Relaxed structures: PtNi2

In PtNi2, every Ni atom was replaced by Fe, Cu or Pd. Each began in the structure of PtNi2, and the atoms and the lattice relaxed within its symmetry.

PtFe2 (P-3m1), spin-polarized, unstable to distortion according to a learned potential, relaxed in PBE (VASP) (doubtful):
{"group": "P-3m1", "cell": {"a": 2.76, "c": 6.182}, "sites": [["Fe", "2d", "1/3", "2/3", 0.6505], ["Pt", "1a", 0, 0, 0]]}

PtCu2 (P-3m1), relaxed in PBE (VASP):
{"group": "P-3m1", "cell": {"a": 2.699, "c": 6.393}, "sites": [["Cu", "2d", "1/3", "2/3", 0.6561], ["Pt", "1a", 0, 0, 0]]}

PtPd2 (P-3m1), relaxed in PBE (VASP):
{"group": "P-3m1", "cell": {"a": 2.787, "c": 6.847}, "sites": [["Pd", "2d", "1/3", "2/3", 0.6653], ["Pt", "1a", 0, 0, 0]]}

PtCu2 (P-3m1), held on the lattice of PtNi2, relaxed in PBE (VASP):
{"group": "P-3m1", "cell": {"a": 2.662, "c": 6.266}, "sites": [["Cu", "2d", "1/3", "2/3", 0.6553], ["Pt", "1a", 0, 0, 0]]}
